Relaxed structures: Co3Cu

In Co3Cu, every Cu atom was replaced by Al or Pd. Each began in the structure of Co3Cu, and the atoms and the lattice relaxed within its symmetry.

Co3Al (Immm), spin-polarized, relaxed in PBE (GPAW):
{"group": "Immm", "cell": {"a": 2.889, "b": 3.978, "c": 8.041}, "sites": [["Al", "2c", 0, 0, 0.5], ["Co", "2a", 0, 0, 0], ["Co", "4j", 0, 0.5, 0.2512]]}

Co3Pd (C2/m), held on the lattice of Co3Cu, spin-polarized, relaxed in PBE (GPAW):
{"group": "C2/m", "cell": {"a": 8.373, "b": 2.502, "c": 4.355, "beta": 100.32}, "sites": [["Co", "2a", 0, 0, 0], ["Co", "4i", 0.2445, 0.5, 0.2339], ["Pd", "2d", 0, 0.5, 0.5]]}
